Crystal record: MgIn2Cl4 (C2/m)

MgIn2Cl4 was derived from MgTl2Cl4 (C2/m) by replacing Tl by In.

Method
r2SCAN: meta-GGA DFT (our DFT code), gave the structure
HSE06: hybrid DFT (VASP), at the r2SCAN geometry
PBEsol: plane-wave DFT (our DFT code), relaxed for itself
PET-OMat-S: machine-learned potential, relaxed for itself

Computing times, on virtual CPUs of a shared AMD EPYC server
Method | k-points | One run
r2SCAN (our DFT code) | 7×7×4 | 55 s on 1 CPU
PBEsol (our DFT code) | 7×7×4 | 37 s on 1 CPU
DD-r2SCANH (VASP) | 4×4×2 | not given
HSE06 (VASP) | 4×4×2 | not given
HSE06+BSE (VASP) | 7×7×3 | not given
PET-OMat-S | n/a | under 1 s on 1 CPU
One run is the wall time to compute the 7-atom cell from scratch, at fixed geometry with those k-points, plus any analysis of its bands, orbitals and charges, which differs between methods. One run of DD-r2SCANH (VASP) leaves out the run for its permittivity. The time of a method with +BSE in its name includes its semilocal bands and screening, but not the run whose gap it borrows.

Structure
{"space_group": "C2/m (No. 12)", "abc_angstrom": [12.865, 3.742, 8.361], "angles": [90, 106.3, 90], "sites": [["Mg", "2a", 0, 0, 0], ["Cl", "4i", 0.0183, 0, 0.3026], ["Cl", "4i", 0.6377, 0, 0.0343], ["In", "4i", 0.3467, 0, 0.3131]]}

Mg has 6 Cl at 2.47 to 2.54 Å; In has 3 Cl at 2.91 to 2.97 Å.

Properties
Property | r2SCAN | HSE06 | PBEsol | PET-OMat-S
Band gap (eV) | 2.79 | 3.16 | 2.38 | n/a
Formation energy (eV/atom) | −1.476 | n/a | −1.276 | −1.422
Volume per atom (Å³) | 27.60 | n/a | 25.94 | 29.29
Mean static permittivity | 15.2 | n/a | 18.6 | n/a
Bulk modulus (GPa) | n/a | n/a | 12 | n/a
Harmonic-mean electron mass (m_e) | 0.733 | n/a | 0.740 | n/a

In r2SCAN the gap is indirect; the valence edge is mainly In s and Cl p; the conduction edge is mainly In p. The hybrid DD-r2SCANH in the program VASP disagrees on the band gap, giving 4.08 eV. Excitons were added by the Bethe-Salpeter equation (HSE06+BSE, in VASP), on r2SCAN bands moved rigidly to the gap of HSE06. In tests, such excitons' binding energies lay 10 to 90% above those of published calculations. The ions are held still. In a polar crystal their screening weakens the real binding, at times severalfold if it is well under 1 eV. The equation's k-mesh and limited bands can put its refractive index 5% off, or 10% near the absorption edge. HSE06's gap is often 1 to 3 eV too narrow in a wide-gap crystal, and about 1 eV in a thin film, which puts the excitons too low by as much, and an index up to 15% too high. In HSE06+BSE, the lowest direct exciton's binding energy is 0.74 eV, the lowest bright exciton's energy is 2.65 eV and the mean refractive index at 589 nm is 2.52. The binding energy counts from the smallest direct gap, and that exciton is bright.

Stability
At 0 K, r2SCAN finds no imaginary vibration at the zone centre, though PET-OMat-S finds almost no stiffness against one strain.